Computed properties of Pd2HfTiO6 (R3)

This crystal was built from Ni2HfTiO6 (R3; itself made from MnTiO3 by substitution) by replacing Ni by Pd.

How was it computed?
VASP relaxed the cell in LDA, with PBE PAW potentials (O, Ti_sv, Pd, Hf_pv), a 520 eV cutoff, Gaussian smearing of 0.1 eV. A copy was also relaxed with the machine-learned potential MACE-MPA-0.

Computing times, on virtual CPUs of a shared server
Method | k-points | One run
LDA (VASP) | 8×8×8 | 1.8 min on 4 CPUs
MACE-MPA-0 | n/a | under 1 s on 1 CPU
One run is the wall time to compute the 10-atom cell from scratch, at fixed geometry with those k-points, plus any analysis of its bands, orbitals and charges, which differs between methods.

The density of states is a broadened average over interpolated bands, and can be 20% or more from the value at the Fermi level itself.

Where are the atoms?
{"space_group": "R3 (No. 146, hexagonal axes)", "abc_angstrom": [5.134, 5.134, 14.655], "angles": [90, 90, 120], "sites": [["O", "9b", 0.301, 0.3136, 0.1041], ["O", "9b", 0.3796, 0.0026, 0.2747], ["Ti", "3a", 0, 0, 0.0114], ["Pd", "3a", 0, 0, 0.2093], ["Pd", "3a", 0, 0, 0.7012], ["Hf", "3a", 0, 0, 0.5086]]}

What is known of its stability?
At 0 K, MACE-MPA-0 finds almost no stiffness against one strain.

What does the calculation predict?
Formation energy (eV/atom): LDA gives −2.239
Volume per atom (Å³): LDA gives 11.15, MACE-MPA-0 gives 11.98
Density of states at E_F (states/eV per atom): LDA gives 0.51

It has no band gap in LDA, and the states at the Fermi level are mainly Pd d and O p.